Relaxed structures: HfAuAl

In HfAuAl, every Hf atom was replaced by Ti or Zr. Each began in the structure of HfAuAl, and the atoms and the lattice relaxed within its symmetry.

HfAuAl (F-43m), relaxed in OFR2 (VASP):
{"group": "F-43m", "cell": {"a": 6.208}, "sites": [["Al", "4b", 0, 0, 0.5], ["Au", "4c", 0.25, 0.25, 0.25], ["Hf", "4a", 0, 0, 0]]}

HfAuAl (F-43m), relaxed in LAK (VASP):
{"group": "F-43m", "cell": {"a": 6.289}, "sites": [["Al", "4b", 0, 0, 0.5], ["Au", "4c", 0.25, 0.25, 0.25], ["Hf", "4a", 0, 0, 0]]}

TiAuAl (F-43m), relaxed in OFR2 (VASP):
{"group": "F-43m", "cell": {"a": 6.038}, "sites": [["Al", "4b", 0, 0, 0.5], ["Au", "4c", 0.25, 0.25, 0.25], ["Ti", "4a", 0, 0, 0]]}

TiAuAl (F-43m), relaxed in LAK (VASP):
{"group": "F-43m", "cell": {"a": 6.119}, "sites": [["Al", "4b", 0, 0, 0.5], ["Au", "4c", 0.25, 0.25, 0.25], ["Ti", "4a", 0, 0, 0]]}

ZrAuAl (F-43m), relaxed in OFR2 (VASP):
{"group": "F-43m", "cell": {"a": 6.256}, "sites": [["Al", "4b", 0, 0, 0.5], ["Au", "4c", 0.25, 0.25, 0.25], ["Zr", "4a", 0, 0, 0]]}

ZrAuAl (F-43m), relaxed in LAK (VASP):
{"group": "F-43m", "cell": {"a": 6.348}, "sites": [["Al", "4b", 0, 0, 0.5], ["Au", "4c", 0.25, 0.25, 0.25], ["Zr", "4a", 0, 0, 0]]}

TiAuAl (F-43m), held on the lattice of HfAuAl, relaxed in LDA (GPAW):
{"group": "F-43m", "cell": {"a": 6.174}, "sites": [["Al", "4b", 0, 0, 0.5], ["Au", "4c", 0.25, 0.25, 0.25], ["Ti", "4a", 0, 0, 0]]}

TiAuAl (F-43m), held on the lattice of HfAuAl, relaxed in OFR2 (VASP):
{"group": "F-43m", "cell": {"a": 6.208}, "sites": [["Al", "4b", 0, 0, 0.5], ["Au", "4c", 0.25, 0.25, 0.25], ["Ti", "4a", 0, 0, 0]]}

TiAuAl (F-43m), held on the lattice of HfAuAl, relaxed in LAK (VASP):
{"group": "F-43m", "cell": {"a": 6.289}, "sites": [["Al", "4b", 0, 0, 0.5], ["Au", "4c", 0.25, 0.25, 0.25], ["Ti", "4a", 0, 0, 0]]}
